AgAlSnO4 (I-4)

This crystal was built from AgAlGeO4 (I-4) by rearranging the Al and Ge atoms into a pattern of space group I-4, then replacing Ge by Sn.

We optimised the atoms and lattice with plane-wave r2SCAN in VASP, keeping the symmetry. We then ran the hybrid HSE06 (VASP) on the result. For comparison we relaxed it with PBEsol (VASP) and the machine-learned potential MACE-MPA-0.

Computing times, on virtual CPUs of a shared Intel Xeon server
Method | k-points | One run
r2SCAN (VASP) | 6×6×6 | 4.4 min on 8 CPUs
PBEsol (VASP) | 6×6×6 | 3 min on 6 CPUs
HSE06 (VASP) | 3×3×3 | 19 min on 16 CPUs
MACE-MPA-0 | n/a | under 1 s on 1 CPU
One run is the wall time to compute the 21-atom cell from scratch, at fixed geometry with those k-points, plus any analysis of its bands, orbitals and charges, which differs between methods.

Property | Method and value
Band gap (eV) | r2SCAN gives 0.23, HSE06 gives 1.02, PBEsol gives 0.00
Formation energy (eV/atom) | r2SCAN gives −1.784, PBEsol gives −1.625, MACE-MPA-0 gives −1.759
Volume per atom (Å³) | r2SCAN gives 15.85, PBEsol gives 15.65, MACE-MPA-0 gives 16.71
Bulk modulus (GPa) | MACE-MPA-0 gives 43

At 0 K, MACE-MPA-0 finds no imaginary vibration at the zone centre.

The crystal is tetragonal, I-4 (No. 82), with a = 5.152 Å, c = 25.071 Å. Its sites are O 8g (0.276, 0.332, 0.3659), 8g (0.253, 0.146, 0.2114), 8g (0.236, 0.330, 0.0437); Al 4e (0, 0, 0.1762), 2d (1/2, 0, 1/4); Sn 2b (0, 0, 1/2), 4f (0, 1/2, 0.0967); Ag 2a (0, 0, 0), 4e (0, 0, 0.3098). Al has 4 O at 1.75 to 1.79 Å; Sn has 4 O at 1.91 to 2.00 Å.